Relaxed structures: SnSe

In SnSe, one Sn atom in 16 was replaced by Nb, Ta or W. All runs used one cell of 32 atoms, in which the atoms and the lattice relaxed.

Nb substituting for Sn in SnSe (Fm-3m), 1 in 16, spin-polarized, relaxed in r2SCAN:
{"group": "Im-3m", "cell": {"a": 11.981}, "sites": [["Nb", "2a", 0, 0, 0], ["Se", "8c", 0.25, 0.25, 0.25], ["Se", "12d", 0, 0.25, 0.5], ["Se", "12e", 0, 0, 0.2355], ["Sn", "6b", 0, 0, 0.5], ["Sn", "24h", 0, 0.2488, 0.2488]]}

Nb substituting for Sn in SnSe (Fm-3m), 1 in 16, spin-polarized, relaxed in PBEsol (doubtful):
{"group": "Im-3m", "cell": {"a": 11.834}, "sites": [["Nb", "2a", 0, 0, 0], ["Se", "8c", 0.25, 0.25, 0.25], ["Se", "12d", 0, 0.25, 0.5], ["Se", "12e", 0, 0, 0.2273], ["Sn", "6b", 0, 0, 0.5], ["Sn", "24h", 0, 0.2493, 0.2493]]}

Nb substituting for Sn in SnSe (Fm-3m), 1 in 16, spin-polarized, relaxed in r2SCAN+rVV10:
{"group": "Im-3m", "cell": {"a": 11.914}, "sites": [["Nb", "2a", 0, 0, 0], ["Se", "8c", 0.25, 0.25, 0.25], ["Se", "12d", 0, 0.25, 0.5], ["Se", "12e", 0, 0, 0.2357], ["Sn", "6b", 0, 0, 0.5], ["Sn", "24h", 0, 0.2489, 0.2489]]}

Ta substituting for Sn in SnSe (Fm-3m), 1 in 16, spin-polarized, relaxed in r2SCAN:
{"group": "Im-3m", "cell": {"a": 11.979}, "sites": [["Se", "8c", 0.25, 0.25, 0.25], ["Se", "12d", 0, 0.25, 0.5], ["Se", "12e", 0, 0, 0.2261], ["Sn", "6b", 0, 0, 0.5], ["Sn", "24h", 0, 0.2492, 0.2492], ["Ta", "2a", 0, 0, 0]]}

Ta substituting for Sn in SnSe (Fm-3m), 1 in 16, spin-polarized, relaxed in PBEsol (doubtful):
{"group": "Im-3m", "cell": {"a": 11.844}, "sites": [["Se", "8c", 0.25, 0.25, 0.25], ["Se", "12d", 0, 0.25, 0.5], ["Se", "12e", 0, 0, 0.2234], ["Sn", "6b", 0, 0, 0.5], ["Sn", "24h", 0, 0.2495, 0.2495], ["Ta", "2a", 0, 0, 0]]}

Ta substituting for Sn in SnSe (Fm-3m), 1 in 16, spin-polarized, relaxed in r2SCAN+rVV10:
{"group": "Im-3m", "cell": {"a": 11.911}, "sites": [["Se", "8c", 0.25, 0.25, 0.25], ["Se", "12d", 0, 0.25, 0.5], ["Se", "12e", 0, 0, 0.2266], ["Sn", "6b", 0, 0, 0.5], ["Sn", "24h", 0, 0.2493, 0.2493], ["Ta", "2a", 0, 0, 0]]}

W substituting for Sn in SnSe (Fm-3m), 1 in 16, spin-polarized, relaxed in r2SCAN:
{"group": "Im-3m", "cell": {"a": 11.974}, "sites": [["Se", "8c", 0.25, 0.25, 0.25], ["Se", "12d", 0, 0.25, 0.5], ["Se", "12e", 0, 0, 0.2244], ["Sn", "6b", 0, 0, 0.5], ["Sn", "24h", 0, 0.2489, 0.2489], ["W", "2a", 0, 0, 0]]}

W substituting for Sn in SnSe (Fm-3m), 1 in 16, spin-polarized, relaxed in PBEsol (doubtful):
{"group": "Im-3m", "cell": {"a": 11.821}, "sites": [["Se", "8c", 0.25, 0.25, 0.25], ["Se", "12d", 0, 0.25, 0.5], ["Se", "12e", 0, 0, 0.2219], ["Sn", "6b", 0, 0, 0.5], ["Sn", "24h", 0, 0.249, 0.249], ["W", "2a", 0, 0, 0]]}

W substituting for Sn in SnSe (Fm-3m), 1 in 16, spin-polarized, relaxed in r2SCAN+rVV10:
{"group": "Im-3m", "cell": {"a": 11.905}, "sites": [["Se", "8c", 0.25, 0.25, 0.25], ["Se", "12d", 0, 0.25, 0.5], ["Se", "12e", 0, 0, 0.2251], ["Sn", "6b", 0, 0, 0.5], ["Sn", "24h", 0, 0.249, 0.249], ["W", "2a", 0, 0, 0]]}
